Relaxed structures: Hf2TaSe6

In Hf2TaSe6, a fraction x of the Hf atoms was replaced by Sn. Every composition used one cell of 9 atoms with 2 of these sites, and the atoms and the lattice relaxed.

Hf2TaSe6 (R-3), relaxed in SCAN+rVV10 (VASP):
{"group": "R-3", "cell": {"a": 6.301, "c": 18.748}, "sites": [["Hf", "6c", 0, 0, 0.3333], ["Se", "18f", 0, 0.6731, 0.0847], ["Ta", "3a", 0, 0, 0]]}

HfSnTaSe6 (R3), relaxed in rev-vdW-DF2 (VASP):
{"group": "R3", "cell": {"a": 6.577, "c": 18.122}, "sites": [["Hf", "3a", 0, 0, 0.331], ["Se", "9b", 0.0057, 0.3551, 0.7531], ["Se", "9b", 0.0117, 0.6493, 0.5803], ["Sn", "3a", 0, 0, 0.6634], ["Ta", "3a", 0, 0, 0.0055]]}

HfSnTaSe6 (R3), relaxed in SCAN+rVV10 (VASP):
{"group": "R3", "cell": {"a": 6.558, "c": 18.426}, "sites": [["Hf", "3a", 0, 0, 0.3293], ["Se", "9b", 0.0044, 0.3513, 0.7502], ["Se", "9b", 0.0133, 0.6507, 0.5832], ["Sn", "3a", 0, 0, 0.6614], ["Ta", "3a", 0, 0, 0.0089]]}

Sn2TaSe6 (R-3), relaxed in rev-vdW-DF2 (VASP):
{"group": "R-3", "cell": {"a": 6.701, "c": 17.795}, "sites": [["Se", "18f", 0.0006, 0.6891, 0.0871], ["Sn", "6c", 0, 0, 0.3332], ["Ta", "3a", 0, 0, 0]]}

Sn2TaSe6 (R-3), relaxed in SCAN+rVV10 (VASP):
{"group": "R-3", "cell": {"a": 6.621, "c": 18.536}, "sites": [["Se", "18f", 0, 0.3141, 0.0832], ["Sn", "6c", 0, 0, 0.3334], ["Ta", "3a", 0, 0, 0]]}
